Relaxed structures from a DFT study of interstitial B in HfO2 (Pca21)

They can include metastable forms and reference structures, such as a clean host or a free molecule. Learned potentials proposed many of the starting structures, and made any amorphous part.

A periodic cell (BHf64O128, charge +2, atomic moments summing to 0.7 μB), relaxed in r2SCAN:
193
Lattice="0 10.0601 10.1175 0 10.0601 -10.1175 -10.4923 10.0601 0" pbc="T T T"
O -3.817 14.908 -8.869
O -6.442 15.277 -8.856
O -9.044 19.96 -8.869
O -1.182 10.241 -8.85
O -1.896 12.904 -8.314
O -7.159 17.901 -8.299
Hf -0.166 8.872 -7.561
Hf -2.795 11.239 -7.572
Hf -5.414 13.918 -7.588
Hf -8.046 16.236 -7.571
O -1.413 10.245 -6.323
O -4.034 14.903 -6.33
O -6.658 15.277 -6.323
O -9.275 19.946 -6.337
O -0.704 7.892 -5.767
O -3.333 12.234 -5.777
O -5.954 12.923 -5.777
O -0.711 12.91 -5.782
O -8.58 17.264 -5.772
O -3.343 17.273 -5.792
O -5.965 17.941 -5.75
O -8.576 22.307 -5.796
Hf -5.07 11.248 -5.058
Hf -7.704 13.913 -5.061
Hf -2.447 13.909 -5.052
Hf -5.07 16.261 -5.06
Hf -10.317 21.293 -5.054
Hf -2.45 8.892 -5.048
Hf -10.316 16.269 -5.048
Hf -7.703 18.954 -5.045
O -1.207 5.228 -3.788
O -3.842 9.877 -3.78
O -6.475 10.245 -3.788
O -1.214 10.258 -3.793
O -9.081 14.899 -3.775
O -3.844 14.896 -3.803
O -6.465 15.283 -3.803
O -1.217 15.271 -3.788
O -9.083 19.938 -3.798
O -3.835 19.93 -3.775
O -6.455 20.31 -3.782
O -9.076 24.967 -3.787
O -4.542 12.243 -3.254
O -7.163 12.902 -3.269
O -9.781 22.3 -3.255
O -1.917 7.893 -3.242
O -1.919 12.918 -3.241
O -9.785 17.265 -3.234
O -4.541 17.256 -3.244
O -1.921 17.939 -3.24
O -7.167 17.953 -3.235
O -7.159 22.985 -3.247
Hf -8.129 11.182 -2.753
Hf -5.415 13.942 -2.592
Hf -0.174 3.872 -2.528
Hf -2.781 6.205 -2.516
Hf -5.38 8.86 -2.547
Hf -0.172 8.904 -2.532
Hf -2.8 11.243 -2.513
Hf -0.166 13.912 -2.515
Hf -8.046 16.285 -2.526
Hf -2.799 16.255 -2.528
Hf -5.414 18.952 -2.518
Hf -8.037 21.3 -2.518
O -1.401 5.21 -1.26
O -1.413 10.256 -1.259
O -4.058 14.879 -1.27
O -6.64 15.272 -1.264
O -1.415 15.288 -1.262
O -9.282 19.933 -1.268
O -4.037 19.936 -1.253
O -6.657 20.314 -1.26
O -9.278 24.975 -1.261
O -4.041 9.866 -1.236
O -6.735 10.474 -1.221
O -9.272 14.891 -1.226
O -6.03 12.816 -0.787
O -0.617 2.842 -0.718
O -3.33 7.213 -0.724
O -0.7 7.894 -0.724
O -5.953 7.962 -0.735
O -8.337 12.229 -0.689
O -3.328 12.258 -0.708
O -0.7 12.926 -0.71
O -8.56 17.247 -0.697
O -3.315 17.257 -0.722
O -5.945 17.95 -0.71
O -0.693 17.962 -0.706
O -8.57 22.302 -0.718
O -3.302 22.299 -0.709
O -5.943 22.99 -0.714
O -8.572 27.335 -0.711
B -6.996 11.77 -0.59
Hf -2.432 3.852 0.013
Hf -5.068 6.214 0
Hf -2.423 8.878 0.01
Hf -10.349 11.194 0.03
Hf -2.436 13.935 0.01
Hf -10.334 16.295 0.02
Hf -5.041 16.289 -0.002
Hf -2.453 18.943 0.013
Hf -7.689 18.957 0.006
Hf -10.307 21.301 0.012
Hf -5.066 21.305 0.006
Hf -7.689 23.983 0.006
Hf -10.321 26.325 0.007
Hf -7.688 8.822 0.083
Hf -7.73 14.147 0.091
Hf -4.899 11.185 0.179
O -1.19 5.207 1.272
O -3.749 9.867 1.331
O -6.381 10.134 1.328
O -1.178 10.248 1.279
O -3.836 14.905 1.269
O -9.083 14.967 1.312
O -6.456 15.324 1.266
O -1.206 15.289 1.268
O -9.057 19.947 1.253
O -3.813 19.942 1.273
O -6.436 20.315 1.264
O -9.079 24.964 1.267
O -4.53 7.2 1.798
O -1.897 7.866 1.796
O -9.745 12.264 1.766
O -1.907 12.924 1.81
O -7.144 12.963 1.809
O -9.777 17.287 1.814
O -4.528 17.273 1.806
O -7.161 17.974 1.836
O -1.912 17.951 1.821
O -9.778 22.297 1.828
O -4.529 22.3 1.814
O -7.162 22.986 1.817
O -9.774 27.334 1.807
O -4.499 12.248 1.881
Hf -2.786 6.196 2.532
Hf -0.165 8.886 2.533
Hf -8.01 11.252 2.544
Hf -0.17 13.923 2.53
Hf -2.788 16.27 2.542
Hf -5.4 18.96 2.53
Hf -8.031 21.296 2.531
Hf -0.168 3.847 2.554
Hf -5.385 8.846 2.603
Hf -2.74 11.256 2.599
Hf -5.417 13.943 2.565
Hf -8.043 16.322 2.587
O -1.418 5.212 3.801
O -4.029 9.884 3.827
O -1.403 10.234 3.814
O -6.658 10.253 3.819
O -9.29 14.914 3.811
O -4.027 14.906 3.805
O -6.652 15.286 3.797
O -1.406 15.283 3.801
O -9.278 19.933 3.763
O -4.035 19.937 3.805
O -6.647 20.312 3.795
O -9.282 24.952 3.807
O -0.711 7.883 4.347
O -5.946 12.924 4.344
O -0.717 12.91 4.325
O -3.327 17.269 4.345
O -5.948 17.941 4.337
O -3.31 12.233 4.386
O -8.584 17.265 4.363
O -8.572 22.265 4.379
Hf -7.673 18.931 5.032
Hf -10.356 21.276 5.017
Hf -2.458 8.876 5.084
Hf -5.074 11.24 5.087
Hf -7.699 13.921 5.073
Hf -2.444 13.93 5.078
Hf -10.338 16.26 5.083
Hf -5.066 16.259 5.062
O -9.129 19.876 6.244
O -1.215 10.253 6.334
O -3.827 14.92 6.329
O -6.452 15.291 6.326
O -4.534 12.242 6.888
O -1.904 12.933 6.889
O -9.793 17.257 6.892
O -4.533 17.279 6.867
O -7.159 17.97 6.88
O -9.799 22.288 6.852
Hf -0.188 8.878 7.602
Hf -2.794 11.238 7.598
Hf -5.416 13.926 7.6
Hf -8.042 16.269 7.589
O -9.279 20.014 8.796
O -1.424 10.244 8.868
O -4.032 14.915 8.854
O -6.653 15.305 8.857

A periodic cell (BHf32O64, charge +3), relaxed in r2SCAN:
97
Lattice="10.4923 0 0 5.2462 -10.0601 0 5.2462 0 -10.1175" pbc="T T T"
Hf 10.663 -8.883 -10.104
Hf 18.542 -6.257 -10.073
Hf 10.662 -3.861 -10.101
Hf 13.238 -1.188 -10.069
O 14.518 -9.871 -8.883
O 19.773 -9.889 -8.905
O 11.919 -5.235 -8.877
O 17.146 -5.221 -8.859
O 14.515 -4.812 -8.869
O 6.678 -0.185 -8.88
O 11.874 -0.17 -8.88
O 9.3 -4.844 -8.837
O 11.214 -7.876 -8.328
O 16.449 -7.857 -8.33
O 8.617 -7.185 -8.296
O 13.839 -7.179 -8.336
O 5.95 -2.856 -8.327
O 11.241 -2.857 -8.27
O 8.594 -2.179 -8.34
O 13.79 -2.114 -8.187
Hf 18.171 -8.847 -7.664
Hf 13 -3.915 -7.696
Hf 5.15 -1.141 -7.655
Hf 12.967 -8.869 -7.624
Hf 10.351 -6.185 -7.574
Hf 15.576 -6.185 -7.604
Hf 7.694 -3.853 -7.601
Hf 10.309 -1.173 -7.611
O 9.231 -9.677 -6.463
O 11.774 -0.169 -6.376
O 14.357 -9.854 -6.35
O 6.453 -5.22 -6.328
O 11.725 -5.035 -6.342
O 9.063 -4.826 -6.325
O 14.315 -4.78 -6.315
O 6.51 -0.169 -6.346
O 7.182 -7.918 -5.783
O 12.424 -7.817 -5.826
O 15.04 -7.178 -5.788
O 7.143 -2.846 -5.786
O 9.767 -2.17 -5.804
O 4.543 -2.111 -5.794
O 9.838 -7.107 -5.733
Hf 13.492 -0.92 -5.307
O 12.3 -2.623 -5.171
Hf 15.872 -8.864 -5.132
Hf 10.738 -8.816 -5.091
Hf 8.025 -6.213 -5.069
Hf 10.547 -3.885 -5.07
Hf 5.429 -3.848 -5.065
Hf 8.033 -1.156 -5.075
Hf 13.29 -6.154 -5.047
O 9.243 -9.881 -3.873
O 14.498 -9.837 -3.812
O 6.639 -5.232 -3.803
O 11.869 -5.206 -3.795
O 9.249 -4.824 -3.788
O 14.534 -4.843 -3.767
B 12.198 -2.06 -3.775
O 11.873 -0.563 -3.805
O 6.643 -0.171 -3.812
O 5.945 -8.019 -3.293
O 11.188 -7.884 -3.255
O 13.813 -7.18 -3.262
O 8.543 -2.178 -3.251
O 8.543 -7.207 -3.245
O 5.879 -2.849 -3.249
O 3.058 -2.174 -3.201
O 11.188 -2.821 -3.104
Hf 7.689 -8.882 -2.502
Hf 12.914 -8.858 -2.536
Hf 5.101 -6.269 -2.539
Hf 10.287 -6.212 -2.541
Hf 7.655 -3.867 -2.515
Hf 5.081 -1.143 -2.524
Hf 13.001 -4.064 -2.413
Hf 10.134 -1.091 -2.426
O 9.059 -9.897 -1.303
O 14.239 -9.884 -1.259
O 11.708 -5.268 -1.268
O 6.441 -5.225 -1.275
O 9.078 -4.835 -1.282
O 1.164 -0.179 -1.285
O 6.41 -0.2 -1.29
O 3.867 -4.926 -1.227
O 7.167 -7.887 -0.769
O 4.537 -7.252 -0.759
O 4.526 -2.208 -0.778
O 12.407 -7.913 -0.701
O 9.776 -7.206 -0.749
O 1.939 -2.921 -0.689
O 7.158 -2.88 -0.693
O 9.75 -2.166 -0.664
Hf 10.639 -8.884 -0.016
Hf 8.046 -6.214 -0.035
Hf 10.681 -3.854 -0.01
Hf 2.794 -1.207 -0.021

A periodic cell (BHf64O128, charge +3), relaxed in r2SCAN:
193
Lattice="0 10.0601 10.1175 0 10.0601 -10.1175 -10.4923 10.0601 0" pbc="T T T"
O -1.221 10.258 -8.853
O -3.857 14.886 -8.857
O -6.46 15.276 -8.857
O -9.085 19.936 -8.858
O -1.92 12.919 -8.299
O -7.16 17.945 -8.306
Hf -5.391 13.962 -7.657
Hf -0.163 8.906 -7.598
Hf -2.779 11.233 -7.591
Hf -8.042 16.283 -7.574
O -1.4 10.258 -6.319
O -4.051 14.866 -6.323
O -6.63 15.237 -6.318
O -9.275 19.93 -6.326
O -0.688 7.89 -5.791
O -3.316 12.248 -5.763
O -0.697 12.931 -5.763
O -3.311 17.252 -5.781
O -5.945 17.943 -5.774
O -8.565 22.306 -5.773
O -8.549 17.238 -5.749
O -6.034 12.787 -5.649
Hf -2.389 8.855 -5.056
Hf -5.036 16.29 -5.054
Hf -7.687 18.959 -5.051
Hf -2.421 13.945 -5.043
Hf -10.333 16.293 -5.031
Hf -10.299 21.302 -5.044
Hf -4.799 11.136 -4.902
Hf -7.741 14.177 -4.926
O -1.196 5.209 -3.785
O -1.169 10.248 -3.78
O -6.392 10.255 -3.804
O -3.833 14.905 -3.79
O -6.456 15.331 -3.781
O -1.205 15.293 -3.792
O -3.816 19.946 -3.784
O -9.048 19.955 -3.81
O -6.435 20.321 -3.794
O -9.077 24.975 -3.786
O -3.726 9.868 -3.737
O -9.093 14.983 -3.724
O -1.889 7.862 -3.27
O -4.524 17.276 -3.257
O -4.477 12.243 -3.194
O -1.896 12.931 -3.248
O -7.165 12.962 -3.238
O -9.771 17.297 -3.245
O -7.159 17.981 -3.216
O -1.912 17.953 -3.237
O -9.769 22.301 -3.217
O -7.164 22.998 -3.23
Hf -0.179 3.856 -2.498
Hf -2.793 6.205 -2.524
Hf -5.407 8.884 -2.477
Hf -0.16 8.888 -2.524
Hf -8.035 11.267 -2.499
Hf -5.414 13.924 -2.497
Hf -0.16 13.931 -2.528
Hf -8.041 16.334 -2.456
Hf -2.786 16.269 -2.515
Hf -5.396 18.964 -2.53
Hf -8.025 21.296 -2.527
Hf -2.725 11.274 -2.446
O -1.423 5.217 -1.257
O -6.666 10.252 -1.264
O -4.024 14.894 -1.258
O -6.649 15.28 -1.259
O -1.398 15.285 -1.257
O -9.273 19.938 -1.308
O -4.037 19.937 -1.252
O -6.64 20.314 -1.26
O -4.035 9.888 -1.244
O -1.404 10.231 -1.243
O -9.294 14.915 -1.238
O -9.267 24.947 -1.246
O -0.72 2.85 -0.723
O -3.342 7.211 -0.726
O -5.961 7.89 -0.72
O -0.71 7.885 -0.709
O -3.306 12.233 -0.668
O -8.587 12.251 -0.728
O -5.948 12.916 -0.721
O -0.716 12.907 -0.742
O -8.588 17.263 -0.686
O -3.329 17.261 -0.716
O -5.948 17.933 -0.722
O -0.703 17.95 -0.706
O -3.341 22.292 -0.702
O -5.953 22.989 -0.697
O -8.578 27.328 -0.716
O -8.557 22.245 -0.634
Hf -10.372 21.27 -0.057
Hf -2.45 3.852 0.005
Hf -5.077 6.213 -0.007
Hf -7.705 8.896 0.011
Hf -2.461 8.876 0.024
Hf -10.324 11.235 0.01
Hf -5.074 11.239 0.029
Hf -7.7 13.925 0.019
Hf -2.438 13.933 0.022
Hf -5.067 16.243 -0.006
Hf -10.346 16.26 0.03
Hf -7.665 18.922 -0.038
Hf -2.451 18.944 0.007
Hf -5.071 21.307 0.008
Hf -7.699 23.975 0.013
Hf -10.309 26.328 0.014
O -9.158 19.842 1.158
O -1.227 5.21 1.273
O -3.838 9.868 1.28
O -6.459 10.247 1.267
O -1.222 10.257 1.275
O -9.081 14.902 1.278
O -3.826 14.916 1.268
O -6.454 15.291 1.27
O -1.203 15.289 1.274
O -3.845 19.934 1.273
O -6.49 20.293 1.277
O -9.076 24.952 1.297
O -4.541 7.193 1.813
O -1.921 7.879 1.82
O -9.786 12.236 1.811
O -4.535 12.24 1.83
O -7.159 12.925 1.815
O -1.902 12.936 1.832
O -9.798 17.248 1.846
O -4.531 17.267 1.802
O -7.157 17.971 1.826
O -1.916 17.954 1.82
O -9.809 22.282 1.788
O -4.55 22.292 1.841
O -9.777 27.321 1.828
O -7.153 22.953 1.853
Hf -8.173 21.217 2.242
Hf -0.164 3.853 2.549
Hf -2.799 6.195 2.53
Hf -5.413 8.893 2.539
Hf -0.198 8.869 2.539
Hf -8.037 11.242 2.543
Hf -2.795 11.24 2.538
Hf -5.415 13.926 2.546
Hf -0.178 13.935 2.539
Hf -8.043 16.264 2.53
Hf -2.775 16.258 2.541
Hf -5.368 18.896 2.491
O -9.247 20.027 3.719
O -1.411 5.234 3.799
O -4.032 9.874 3.806
O -1.415 10.246 3.809
O -6.651 10.253 3.796
O -9.273 14.919 3.803
O -4.032 14.92 3.797
O -6.648 15.322 3.806
O -1.401 15.268 3.8
O -4.007 19.903 3.808
O -9.275 24.951 3.848
O -6.698 20.658 3.858
O -3.302 12.241 4.35
O -0.619 12.901 4.343
O -3.331 17.272 4.333
O -5.956 18.076 4.328
B -7.029 21.929 4.286
O -0.687 7.912 4.358
O -5.943 12.939 4.352
O -8.569 17.283 4.351
O -8.331 22.317 4.369
Hf -2.457 8.885 5.073
Hf -5.064 11.249 5.065
Hf -7.687 13.929 5.07
Hf -2.439 13.916 5.077
Hf -10.319 16.269 5.067
Hf -5.067 16.288 5.061
Hf -7.71 18.893 5.136
Hf -10.369 21.248 5.091
O -1.192 10.246 6.329
O -3.828 14.925 6.308
O -6.446 15.301 6.33
O -9.056 19.973 6.301
O -9.757 22.336 6.813
O -4.534 12.247 6.878
O -1.907 12.912 6.87
O -9.768 17.281 6.866
O -4.538 17.29 6.859
O -7.168 17.956 6.872
Hf -0.172 8.873 7.618
Hf -2.802 11.244 7.61
Hf -5.419 13.925 7.594
Hf -8.041 16.25 7.608
O -4.038 14.909 8.849
O -9.284 19.951 8.841
O -1.418 10.244 8.855
O -6.659 15.282 8.861

A periodic cell (BHf32O64, charge +3), relaxed in r2SCAN:
97
Lattice="10.4923 0 0 5.2462 -10.0601 0 5.2462 0 -10.1175" pbc="T T T"
Hf 10.707 -8.868 -10.111
Hf 15.868 -8.851 -10.11
Hf 8.071 -1.15 -10.089
Hf 10.616 -3.872 -10.036
B 13.864 -3.048 -9.679
O 14.227 -4.361 -9.114
O 19.758 -9.846 -8.864
O 14.506 -9.832 -8.842
O 11.838 -5.254 -8.812
O 17.085 -5.258 -8.827
O 9.229 -4.837 -8.846
O 6.669 -0.17 -8.849
O 11.861 -0.148 -8.82
O 13.713 -2.182 -8.45
O 11.214 -7.885 -8.299
O 16.422 -7.917 -8.279
O 8.564 -7.196 -8.293
O 13.861 -7.044 -8.308
O 5.964 -2.867 -8.302
O 8.563 -2.155 -8.286
O 11.127 -2.881 -8.208
Hf 12.953 -8.831 -7.585
Hf 10.292 -6.212 -7.572
Hf 5.12 -1.156 -7.597
Hf 18.186 -8.862 -7.539
Hf 12.8 -3.905 -7.453
Hf 7.695 -3.84 -7.542
Hf 10.289 -1.153 -7.548
Hf 15.632 -6.319 -7.416
O 14.312 -4.89 -6.4
O 9.091 -9.888 -6.342
O 14.323 -9.85 -6.315
O 6.46 -5.185 -6.275
O 11.661 -5.22 -6.276
O 9.073 -4.834 -6.309
O 6.464 -0.174 -6.347
O 11.721 -0.198 -6.301
O 4.52 -2.195 -5.851
O 7.129 -7.855 -5.796
O 12.419 -7.876 -5.775
O 9.772 -7.213 -5.773
O 15.037 -7.223 -5.714
O 12.397 -2.861 -5.711
O 7.169 -2.839 -5.743
O 9.786 -2.136 -5.721
Hf 10.666 -8.885 -5.06
Hf 13.309 -1.165 -5.055
Hf 15.922 -8.92 -5.032
Hf 8.05 -6.202 -5.046
Hf 13.272 -6.2 -5.033
Hf 5.429 -3.82 -5.029
Hf 10.633 -3.83 -5.011
Hf 8.037 -1.152 -5.039
O 9.269 -9.865 -3.807
O 14.527 -9.866 -3.798
O 6.671 -5.225 -3.772
O 11.902 -5.207 -3.79
O 9.263 -4.833 -3.801
O 14.539 -4.837 -3.818
O 6.653 -0.182 -3.799
O 11.89 -0.211 -3.779
O 3.36 -2.183 -3.267
O 5.959 -7.898 -3.232
O 11.213 -7.891 -3.247
O 8.592 -7.207 -3.247
O 13.83 -7.17 -3.219
O 5.992 -2.854 -3.194
O 11.186 -2.878 -3.163
O 8.59 -2.149 -3.165
Hf 12.943 -8.848 -2.56
Hf 7.752 -3.893 -2.559
Hf 12.989 -3.876 -2.556
Hf 10.354 -1.133 -2.573
Hf 7.704 -8.879 -2.528
Hf 5.102 -6.184 -2.52
Hf 10.327 -6.205 -2.541
Hf 5.064 -1.169 -2.537
O 9.082 -9.865 -1.261
O 14.397 -9.857 -1.304
O 11.808 -5.303 -1.284
O 9.137 -4.877 -1.326
O 3.868 -4.827 -1.262
O 6.449 -0.178 -1.282
O 6.488 -5.13 -1.24
O 1.211 -0.226 -1.241
O 12.454 -7.969 -0.665
O 7.176 -7.87 -0.727
O 4.572 -7.18 -0.703
O 9.801 -7.169 -0.701
O 1.951 -2.857 -0.725
O 4.618 -2.155 -0.688
O 7.394 -2.901 -0.393
O 9.643 -2.323 -0.404
Hf 8.025 -6.183 -0.025
Hf 13.328 -6.246 -0.005
Hf 10.903 -3.949 -0.015
Hf 7.96 -0.834 -0.014

A periodic cell (BHf64O128, charge +1), relaxed in r2SCAN:
193
Lattice="0 10.0601 10.1175 0 10.0601 -10.1175 -10.4923 10.0601 0" pbc="T T T"
O -6.435 15.242 -8.854
O -9.076 19.937 -8.851
O -1.208 10.23 -8.845
O -3.798 14.852 -8.806
O -7.127 17.919 -8.414
O -1.889 12.881 -8.258
Hf -0.193 8.874 -7.561
Hf -2.804 11.205 -7.588
Hf -5.42 13.906 -7.568
Hf -8.031 16.268 -7.6
O -1.431 10.245 -6.308
O -4.048 14.916 -6.309
O -6.677 15.286 -6.327
O -9.303 19.948 -6.328
O -0.736 7.888 -5.763
O -3.333 12.253 -5.785
O -5.969 12.953 -5.758
O -8.595 17.286 -5.808
O -3.345 17.282 -5.791
O -5.973 17.938 -5.813
O -8.581 22.305 -5.772
O -0.703 12.93 -5.747
Hf -5.062 11.289 -5.12
Hf -7.72 13.933 -5.054
Hf -2.452 13.934 -5.05
Hf -10.327 16.267 -5.055
Hf -5.084 16.272 -5.053
Hf -7.709 18.957 -5.061
Hf -2.466 8.877 -5.041
Hf -10.335 21.294 -5.04
O -6.557 10.424 -3.865
O -1.208 5.214 -3.787
O -3.872 9.924 -3.821
O -1.231 10.233 -3.782
O -9.089 14.924 -3.798
O -3.838 14.908 -3.789
O -6.462 15.295 -3.799
O -1.214 15.285 -3.788
O -9.087 19.944 -3.801
O -3.846 19.951 -3.794
O -6.463 20.32 -3.804
O -9.077 24.981 -3.786
O -9.804 17.271 -3.251
O -4.545 17.273 -3.256
O -7.175 17.951 -3.267
O -9.789 22.307 -3.25
O -7.148 23.003 -3.251
O -1.992 7.861 -3.21
O -4.568 12.231 -3.24
O -1.929 12.923 -3.243
O -7.209 12.975 -3.21
O -1.93 17.956 -3.249
Hf -5.505 9.222 -2.643
Hf -0.164 3.878 -2.532
Hf -0.192 8.877 -2.512
Hf -8.115 11.292 -2.535
Hf -2.793 11.262 -2.514
Hf -5.432 13.931 -2.527
Hf -0.173 13.931 -2.519
Hf -8.04 16.274 -2.523
Hf -2.807 16.269 -2.519
Hf -5.43 18.952 -2.532
Hf -8.041 21.307 -2.536
Hf -2.762 6.132 -2.415
O -4.084 9.881 -1.269
O -6.7 10.221 -1.271
O -1.44 10.244 -1.257
O -9.267 14.894 -1.263
O -4.05 14.903 -1.261
O -6.66 15.284 -1.264
O -1.43 15.28 -1.26
O -9.301 19.937 -1.278
O -4.05 19.905 -1.274
O -6.676 20.301 -1.28
O -9.314 24.999 -1.265
O -1.351 5.207 -1.247
O -5.81 7.673 -1.165
O -6.73 25.246 -1.248
O -0.681 2.838 -0.733
O -0.692 7.893 -0.704
O -8.581 12.228 -0.706
O -3.329 12.237 -0.713
O -5.959 12.911 -0.718
O -0.713 12.916 -0.725
O -8.578 17.263 -0.723
O -3.333 17.257 -0.708
O -5.961 17.943 -0.727
O -0.702 17.942 -0.723
O -8.588 22.288 -0.732
O -5.941 22.956 -0.697
O -8.534 27.352 -0.721
O -3.225 7.12 -0.609
O -3.262 22.166 -0.617
Hf -2.382 3.771 0.047
Hf -4.957 5.989 0.002
Hf -7.784 8.938 0.036
Hf -2.442 8.88 0.031
Hf -10.336 11.231 0.017
Hf -5.065 11.262 0.034
Hf -7.698 13.923 -0.002
Hf -2.45 13.924 0.006
Hf -10.307 16.259 0.015
Hf -5.082 16.269 0.006
Hf -2.456 18.942 -0.002
Hf -7.703 18.952 -0.006
Hf -10.332 21.291 -0.001
Hf -5.072 21.28 0.006
Hf -7.717 23.942 0.028
Hf -10.328 26.331 0.01
O -6.447 10.221 1.239
O -6.464 20.299 1.249
O -1.191 5.197 1.28
O -3.822 9.88 1.266
O -1.208 10.243 1.268
O -9.068 14.901 1.27
O -3.83 14.9 1.268
O -6.455 15.269 1.264
O -1.202 15.281 1.269
O -9.085 19.935 1.257
O -3.839 19.898 1.267
O -9.072 24.977 1.268
O -4.527 7.202 1.763
O -1.906 7.892 1.832
O -9.784 12.231 1.82
O -4.54 12.234 1.816
O -7.156 12.908 1.806
O -1.921 12.92 1.812
O -4.556 17.246 1.832
O -9.787 17.262 1.815
O -7.169 17.944 1.799
O -1.922 17.937 1.818
O -9.791 22.306 1.798
O -4.553 22.265 1.848
O -7.166 22.967 1.832
O -9.772 27.349 1.798
Hf -2.797 6.212 2.542
Hf -5.404 8.867 2.526
Hf -0.174 8.883 2.535
Hf -2.792 11.24 2.546
Hf -5.424 13.913 2.526
Hf -0.18 13.917 2.542
Hf -8.049 16.272 2.528
Hf -2.802 16.264 2.535
Hf -5.43 18.949 2.522
Hf -8.053 21.294 2.528
Hf -0.16 3.853 2.562
Hf -8.042 11.253 2.555
O -1.416 5.228 3.804
O -4.049 9.887 3.794
O -6.669 10.246 3.781
O -1.42 10.254 3.796
O -9.28 14.912 3.805
O -4.048 14.893 3.794
O -6.657 15.288 3.796
O -1.433 15.286 3.805
O -9.297 19.947 3.785
O -4.041 19.931 3.789
O -6.659 20.318 3.767
O -9.294 24.975 3.792
O -3.332 12.246 4.349
O -5.961 12.93 4.339
O -0.727 12.933 4.35
O -8.596 17.278 4.325
O -5.979 17.961 4.333
O -8.591 22.304 4.341
O -0.713 7.9 4.354
O -3.367 17.268 4.356
Hf -5.114 16.247 4.977
Hf -7.741 18.964 5.031
Hf -2.468 8.898 5.067
Hf -5.075 11.253 5.078
Hf -7.702 13.918 5.083
Hf -2.464 13.93 5.091
Hf -10.33 16.272 5.067
Hf -10.344 21.298 5.052
O -1.236 10.27 6.322
O -3.86 15.001 6.342
O -6.465 15.365 6.336
O -9.127 19.95 6.316
O -4.675 17.455 6.839
O -7.213 18.054 6.829
O -4.534 12.273 6.888
O -1.934 12.943 6.898
O -9.797 17.269 6.875
O -9.81 22.309 6.857
Hf -0.196 8.901 7.582
Hf -2.808 11.243 7.61
Hf -5.411 13.981 7.627
Hf -8.067 16.31 7.59
B -5.097 16.92 8.042
O -1.414 10.23 8.849
O -9.311 19.944 8.859
O -3.867 14.598 8.952

A periodic cell (BHf32O64, charge +1), relaxed in r2SCAN:
97
Lattice="10.4923 0 0 5.2462 -10.0601 0 5.2462 0 -10.1175" pbc="T T T"
Hf 15.926 -8.892 -10.114
Hf 8.072 -1.184 -10.115
O 11.888 -5.2 -8.864
O 17.121 -5.203 -8.872
O 9.249 -4.763 -8.878
O 14.506 -4.832 -8.861
O 6.685 -0.102 -8.904
O 12.034 -0.123 -8.864
O 14.595 -9.906 -8.842
O 9.505 -9.493 -8.644
O 11.106 -7.76 -8.484
O 11.23 -2.825 -8.365
O 16.421 -7.873 -8.305
O 13.777 -7.243 -8.328
O 8.514 -7.1 -8.261
O 5.954 -2.843 -8.294
O 8.562 -2.154 -8.281
O 13.854 -2.092 -8.338
B 10.479 -8.801 -7.812
Hf 15.53 -6.198 -7.59
Hf 10.261 -6.025 -7.585
Hf 7.663 -3.838 -7.588
Hf 12.96 -3.824 -7.611
Hf 10.343 -1.191 -7.569
Hf 12.996 -8.951 -7.515
Hf 18.117 -8.809 -7.508
Hf 5.117 -1.194 -7.475
O 8.972 -9.975 -6.287
O 14.338 -9.889 -6.291
O 6.449 -5.26 -6.347
O 11.701 -5.206 -6.337
O 14.306 -4.855 -6.338
O 9.092 -4.813 -6.335
O 11.65 -0.159 -6.325
O 6.606 -0.456 -6.231
O 9.761 -7.22 -5.868
O 12.417 -7.922 -5.814
O 15.019 -7.216 -5.796
O 12.403 -2.857 -5.828
O 4.548 -2.22 -5.766
O 9.809 -2.19 -5.778
O 7.128 -7.894 -5.713
O 7.209 -2.972 -5.711
Hf 10.683 -8.963 -5.218
Hf 8.056 -6.208 -5.071
Hf 13.28 -6.222 -5.066
Hf 5.427 -3.9 -5.053
Hf 15.869 -8.898 -5.02
Hf 10.682 -3.866 -5.043
Hf 8.074 -1.25 -5.007
Hf 13.249 -1.215 -5.023
O 9.297 -9.881 -3.823
O 14.523 -9.913 -3.753
O 6.65 -5.275 -3.809
O 11.921 -5.218 -3.804
O 9.293 -4.869 -3.812
O 14.522 -4.865 -3.806
O 6.658 -0.208 -3.785
O 11.9 -0.201 -3.818
O 11.214 -7.882 -3.322
O 8.583 -7.207 -3.281
O 13.833 -7.238 -3.295
O 11.219 -2.861 -3.267
O 5.932 -7.944 -3.185
O 5.952 -2.892 -3.246
O 3.334 -2.185 -3.239
O 8.59 -2.22 -3.193
Hf 7.754 -8.914 -2.591
Hf 7.693 -3.917 -2.557
Hf 5.086 -1.173 -2.558
Hf 12.906 -8.89 -2.549
Hf 5.062 -6.222 -2.547
Hf 10.338 -6.245 -2.543
Hf 12.954 -3.87 -2.521
Hf 10.326 -1.215 -2.522
O 9.093 -9.867 -1.269
O 6.453 -5.234 -1.278
O 11.698 -5.217 -1.28
O 3.832 -4.852 -1.274
O 9.079 -4.841 -1.27
O 1.263 -0.233 -1.33
O 6.454 -0.205 -1.264
O 14.326 -9.879 -1.201
O 7.179 -7.877 -0.783
O 12.39 -7.869 -0.755
O 4.505 -7.198 -0.758
O 7.163 -2.881 -0.755
O 9.789 -7.208 -0.728
O 1.924 -2.865 -0.71
O 4.55 -2.173 -0.73
O 9.802 -2.157 -0.696
Hf 5.474 -8.873 -0.246
Hf 8.049 -6.204 -0.008
Hf 13.257 -6.201 -0.004
Hf 5.41 -3.861 -0.038
Hf 10.669 -3.863 -0.006
Hf 7.999 -1.256 -0.039
